Pb4SSe3 (R3m)

This crystal was derived from Cd4SSe3 (R3m; itself made from CdSe by substitution) by replacing Cd by Pb.

r2SCAN: meta-GGA DFT (our DFT code), gave the structure
G0W0@HSE06: many-body GW (VASP), at the r2SCAN geometry
PBEsol: plane-wave DFT (our DFT code), relaxed for itself

Computing times, on virtual CPUs of a shared AMD EPYC server
Method | k-points | One run
r2SCAN (our DFT code) | 7×7×7 | 2.1 min on 1 CPU
r2SCAN (VASP) | 7×7×7 | not given
PBEsol (our DFT code) | 7×7×7 | 90 s on 1 CPU
SCAN (VASP) | 7×7×7 | not given
TASK (VASP) | 7×7×7 | not given
HSEsol (VASP) | 4×4×4 | not given
HSE06 (VASP) | 4×4×4 | not given
G0W0@HSE06 (VASP) | 3×3×3 | not given
One run is the wall time to compute the 8-atom cell from scratch, at fixed geometry with those k-points, plus any analysis of its bands, orbitals and charges, which differs between methods.

The cell's proportions changed by 41% as it relaxed. A machine-learned potential finds that this structure, once disturbed, distorts and gains at least 145 meV per atom. The G0W0@HSE06 k-mesh misses a band edge, which was reached by a step of 0.40 eV along the r2SCAN bands. Spin-orbit coupling is left out of the properties listed below, though the crystal holds Pb. The formation energy's elemental references include the S8 molecule.

Trigonal, R3m (No. 160, hexagonal axes), with a = 4.128 Å, c = 60.415 Å
S 3a (0, 0, 0.4386)
Se 3a (0, 0, 0.6907), 3a (0, 0, 0.1886), 3a (0, 0, 0.9397)
Pb 3a (0, 0, 0.9987), 3a (0, 0, 0.7495), 3a (0, 0, 0.4965), 3a (0, 0, 0.2476)

Property | r2SCAN | G0W0@HSE06 | PBEsol
Band gap (eV) | 1.09 | 1.45 | 0.57
Formation energy (eV/atom) | −0.493 | n/a | −0.322
Volume per atom (Å³) | 37.14 | n/a | 35.50
Harmonic-mean electron mass (m_e) | 0.393 | n/a | 0.362
Harmonic-mean hole mass (m_e) | 0.60 | n/a | 0.52
Highest TO phonon at Γ (cm⁻¹) | 247 | n/a | 233

In r2SCAN the gap is indirect; the valence edge is mainly Se p. TASK in the program VASP disagrees on the band gap, giving 2.02 eV.

The polar vibrations of monochalcogenides of Ge, Sn or Pb are sensitive to the pseudopotential, the basis and, with a narrow gap or none, the k-mesh. Under one functional, two programs can differ on them by tens of cm⁻¹, and even on whether the cell is stable, so a difference between methods needn't come from the functional. At 0 K, r2SCAN finds a vibration that is very soft or unstable.